Relaxed structures: HgIn2Te4

The amount of Zr in HgIn2Te4 was varied, by putting it in place of one In atom (site 1 of 2) in cells of 35 and 14 atoms. In each cell the atoms and the lattice relaxed.

HgIn2Te4 (I-4), relaxed in r2SCAN (VASP):
{"group": "I-4", "cell": {"a": 6.358, "c": 12.568}, "sites": [["Hg", "2a", 0, 0, 0], ["In", "2b", 0, 0, 0.5], ["In", "2d", 0, 0.5, 0.75], ["Te", "8g", 0.2255, 0.2688, 0.363]]}

HgIn2Te4 (I-4), relaxed in LDA (CP2K):
{"group": "I-4", "cell": {"a": 6.194, "c": 12.322}, "sites": [["Hg", "2a", 0, 0, 0], ["In", "2b", 0, 0, 0.5], ["In", "2d", 0, 0.5, 0.75], ["Te", "8g", 0.2178, 0.2787, 0.3599]]}

Zr substituting for In (site 1 of 2) in HgIn2Te4 (I-4), 10% Zr, relaxed in r2SCAN (VASP):
{"group": "I-4", "cell": {"a": 14.298, "c": 12.559}, "sites": [["Hg", "2d", 0, 0.5, 0.75], ["Hg", "8g", 0.1074, 0.2022, 0.2562], ["In", "2c", 0, 0.5, 0.25], ["In", "8g", 0.0986, 0.203, 0.7481], ["In", "8g", 0.0997, 0.6994, 0.4995], ["Te", "8g", 0.0377, 0.3449, 0.8879], ["Te", "8g", 0.0436, 0.8616, 0.6103], ["Te", "8g", 0.053, 0.8436, 0.1166], ["Te", "8g", 0.062, 0.3574, 0.3885], ["Te", "8g", 0.2379, 0.744, 0.8889], ["Zr", "2a", 0, 0, 0]]}

Zr substituting for In (site 1 of 2) in HgIn2Te4 (I-4), 10% Zr, relaxed in PBEsol (VASP):
{"group": "I-4", "cell": {"a": 14.005, "c": 12.391}, "sites": [["Hg", "2d", 0, 0.5, 0.75], ["Hg", "8g", 0.1062, 0.2012, 0.2552], ["In", "2c", 0, 0.5, 0.25], ["In", "8g", 0.098, 0.2035, 0.748], ["In", "8g", 0.0998, 0.6994, 0.4992], ["Te", "8g", 0.0319, 0.3442, 0.8915], ["Te", "8g", 0.0426, 0.867, 0.6068], ["Te", "8g", 0.0542, 0.8388, 0.1132], ["Te", "8g", 0.0674, 0.358, 0.3914], ["Te", "8g", 0.2322, 0.7433, 0.8918], ["Zr", "2a", 0, 0, 0]]}

Zr substituting for In (site 1 of 2) in HgIn2Te4 (I-4), 10% Zr, relaxed in LDA (CP2K):
{"group": "I-4", "cell": {"a": 13.896, "c": 12.321}, "sites": [["Hg", "2d", 0, 0.5, 0.75], ["Hg", "8g", 0.1055, 0.2008, 0.2548], ["In", "2c", 0, 0.5, 0.25], ["In", "8g", 0.0984, 0.2034, 0.748], ["In", "8g", 0.0998, 0.6992, 0.4992], ["Te", "8g", 0.0314, 0.3439, 0.8916], ["Te", "8g", 0.0424, 0.8672, 0.6068], ["Te", "8g", 0.0545, 0.8384, 0.1129], ["Te", "8g", 0.0679, 0.358, 0.3913], ["Te", "8g", 0.2316, 0.7434, 0.8921], ["Zr", "2a", 0, 0, 0]]}

Zr substituting for In (site 1 of 2) in HgIn2Te4 (I-4), 25% Zr, relaxed in r2SCAN (VASP):
14
Lattice="-3.1716 3.1788 -6.363 3.1716 -3.1788 -6.363 -6.3705 -6.385 0" pbc="T T T"
In -3.178 -0.007 -9.535
Te -4.865 -4.725 -8.085
Te -1.423 -1.727 -8.142
In -0.008 -6.335 -6.366
Hg -3.084 -3.204 -6.365
Hg 3.071 -3.167 -6.365
In -0.006 -0.037 -6.366
Te -4.674 -7.809 -4.568
Te -1.71 -4.948 -4.568
Te -4.689 -1.514 -4.648
Te -1.668 1.501 -4.648
Zr -6.364 -3.199 -3.2
Te -1.762 -1.466 -1.779
Te -4.691 -4.852 -1.722

Zr substituting for In (site 1 of 2) in HgIn2Te4 (I-4), 25% Zr, relaxed in PBEsol (VASP):
14
Lattice="-3.1125 3.1247 -6.2382 3.1125 -3.1247 -6.2382 -6.2547 -6.2792 0" pbc="T T T"
In -3.12 -0.007 -9.339
Te -4.818 -4.601 -7.972
Te -1.358 -1.769 -8.026
In -0.013 -6.212 -6.24
Hg -3.032 -3.173 -6.24
Hg 3.017 -3.092 -6.24
In -0.002 -0.053 -6.24
Te -4.545 -1.452 -4.521
Te -1.695 1.437 -4.521
Te -4.527 -7.634 -4.423
Te -1.743 -4.909 -4.423
Zr -6.247 -3.147 -3.149
Te -1.769 -1.37 -1.788
Te -4.564 -4.818 -1.733

Zr substituting for In (site 1 of 2) in HgIn2Te4 (I-4), 25% Zr, relaxed in LDA (CP2K):
14
Lattice="-3.0904 3.1059 -6.1972 3.0904 -3.1059 -6.1972 -6.2037 -6.2347 0" pbc="T T T"
In -3.096 -0.006 -9.279
Te -1.349 -1.765 -7.976
Te -4.784 -4.568 -7.922
In -0.004 -6.169 -6.199
Hg -3.014 -3.154 -6.198
Hg 3.003 -3.069 -6.198
In -0.008 -0.054 -6.199
Te -4.504 -1.439 -4.488
Te -1.688 1.428 -4.488
Te -4.485 -7.578 -4.395
Te -1.73 -4.88 -4.395
Zr -6.198 -3.123 -3.127
Te -1.753 -1.353 -1.779
Te -4.522 -4.784 -1.725
